Relaxed structures: NbW2Mo3Co7

Biaxial strain was applied to NbW2Mo3Co7 in the (0001) plane. Positive strain is tensile. Indices refer to the conventional cell of the ordered crystal (R3m). The atoms and the rest of the lattice relaxed, so that the only stress is the imposed one.

NbW2Mo3Co7 (R3m), spin-polarized, relaxed in PBEsol (VASP):
{"group": "R3m", "cell": {"a": 4.706, "c": 25.338}, "sites": [["Co", "3a", 0, 0, 0.0003], ["Co", "9b", 0.0001, 0.5001, 0.5903], ["Co", "9b", 0.1667, 0.3335, 0.7425], ["Mo", "3a", 0, 0, 0.1669], ["Mo", "3a", 0, 0, 0.6541], ["Mo", "3a", 0, 0, 0.8345], ["Nb", "3a", 0, 0, 0.4499], ["W", "3a", 0, 0, 0.3445], ["W", "3a", 0, 0, 0.5512]]}

NbW2Mo3Co7 (R3m), -1.2% biaxial strain in the (0001) plane, spin-polarized, relaxed in r2SCAN (VASP):
{"group": "R3m", "cell": {"a": 4.706, "c": 26.003}, "sites": [["Co", "3a", 0, 0, 0.0001], ["Co", "9b", 0.0034, 0.5017, 0.4084], ["Co", "9b", 0.1673, 0.3346, 0.9247], ["Mo", "3a", 0, 0, 0.1691], ["Mo", "3a", 0, 0, 0.6522], ["Mo", "3a", 0, 0, 0.8347], ["Nb", "3a", 0, 0, 0.4511], ["W", "3a", 0, 0, 0.3447], ["W", "3a", 0, 0, 0.5491]]}

NbW2Mo3Co7 (R3m), -1.2% biaxial strain in the (0001) plane, spin-polarized, relaxed in PBEsol (VASP):
{"group": "R3m", "cell": {"a": 4.649, "c": 25.536}, "sites": [["Co", "3a", 0, 0, 0.0003], ["Co", "9b", 0, 0.5, 0.4089], ["Co", "9b", 0.0001, 0.5001, 0.5906], ["Mo", "3a", 0, 0, 0.1666], ["Mo", "3a", 0, 0, 0.6536], ["Mo", "3a", 0, 0, 0.8351], ["Nb", "3a", 0, 0, 0.45], ["W", "3a", 0, 0, 0.3449], ["W", "3a", 0, 0, 0.551]]}

NbW2Mo3Co7 (R3m), -2.4% biaxial strain in the (0001) plane, spin-polarized, relaxed in r2SCAN (VASP):
{"group": "R3m", "cell": {"a": 4.649, "c": 26.297}, "sites": [["Co", "3a", 0, 0, 0.9999], ["Co", "9b", 0.0035, 0.5018, 0.408], ["Co", "9b", 0.1675, 0.335, 0.9249], ["Mo", "3a", 0, 0, 0.1695], ["Mo", "3a", 0, 0, 0.6512], ["Mo", "3a", 0, 0, 0.8348], ["Nb", "3a", 0, 0, 0.4512], ["W", "3a", 0, 0, 0.3456], ["W", "3a", 0, 0, 0.549]]}

NbW2Mo3Co7 (R3m), -2.4% biaxial strain in the (0001) plane, spin-polarized, relaxed in PBEsol (VASP):
{"group": "R3m", "cell": {"a": 4.593, "c": 25.762}, "sites": [["Co", "3a", 0, 0, 0.0004], ["Co", "9b", 0.0004, 0.5002, 0.4085], ["Co", "9b", 0.1667, 0.3335, 0.9243], ["Mo", "3a", 0, 0, 0.1659], ["Mo", "3a", 0, 0, 0.6528], ["Mo", "3a", 0, 0, 0.8361], ["Nb", "3a", 0, 0, 0.4501], ["W", "3a", 0, 0, 0.3454], ["W", "3a", 0, 0, 0.5508]]}

NbW2Mo3Co7 (R3m), -3.6% biaxial strain in the (0001) plane, spin-polarized, relaxed in r2SCAN (VASP) (doubtful: two programs disagree under PBEsol):
{"group": "R3m", "cell": {"a": 4.592, "c": 27.022}, "sites": [["Co", "3a", 0, 0, 0.9998], ["Co", "9b", 0.0034, 0.5017, 0.4069], ["Co", "9b", 0.1684, 0.3368, 0.9257], ["Mo", "3a", 0, 0, 0.1625], ["Mo", "3a", 0, 0, 0.6503], ["Mo", "3a", 0, 0, 0.8408], ["Nb", "3a", 0, 0, 0.452], ["W", "3a", 0, 0, 0.3472], ["W", "3a", 0, 0, 0.5494]]}

NbW2Mo3Co7 (R3m), -3.6% biaxial strain in the (0001) plane, spin-polarized, relaxed in PBEsol (VASP) (doubtful: two programs disagree under PBEsol):
{"group": "R3m", "cell": {"a": 4.536, "c": 26.055}, "sites": [["Co", "3a", 0, 0, 0.9996], ["Co", "9b", 0.0009, 0.5005, 0.4084], ["Co", "9b", 0.1673, 0.3346, 0.9255], ["Mo", "3a", 0, 0, 0.1617], ["Mo", "3a", 0, 0, 0.3485], ["Mo", "3a", 0, 0, 0.836], ["Nb", "3a", 0, 0, 0.5497], ["W", "3a", 0, 0, 0.4494], ["W", "3a", 0, 0, 0.6536]]}

NbW2Mo3Co7 (R3m), -3.6% biaxial strain in the (0001) plane, other dimensions held, spin-polarized, relaxed in r2SCAN (VASP):
{"group": "R3m", "cell": {"a": 4.592, "c": 25.774}, "sites": [["Co", "3a", 0, 0, 0.0004], ["Co", "9b", 0.0007, 0.5004, 0.4087], ["Co", "9b", 0.1667, 0.3335, 0.924], ["Mo", "3a", 0, 0, 0.1676], ["Mo", "3a", 0, 0, 0.6527], ["Mo", "3a", 0, 0, 0.8346], ["Nb", "3a", 0, 0, 0.4501], ["W", "3a", 0, 0, 0.3453], ["W", "3a", 0, 0, 0.5512]]}

NbW2Mo3Co7 (R3m), -3.6% biaxial strain in the (0001) plane, other dimensions held, spin-polarized, relaxed in PBEsol (VASP):
{"group": "R3m", "cell": {"a": 4.536, "c": 25.338}, "sites": [["Co", "3a", 0, 0, 0.9996], ["Co", "9b", 0.0002, 0.5001, 0.4089], ["Co", "9b", 0.167, 0.334, 0.9248], ["Mo", "3a", 0, 0, 0.1641], ["Mo", "3a", 0, 0, 0.3474], ["Mo", "3a", 0, 0, 0.8342], ["Nb", "3a", 0, 0, 0.5497], ["W", "3a", 0, 0, 0.4496], ["W", "3a", 0, 0, 0.6542]]}
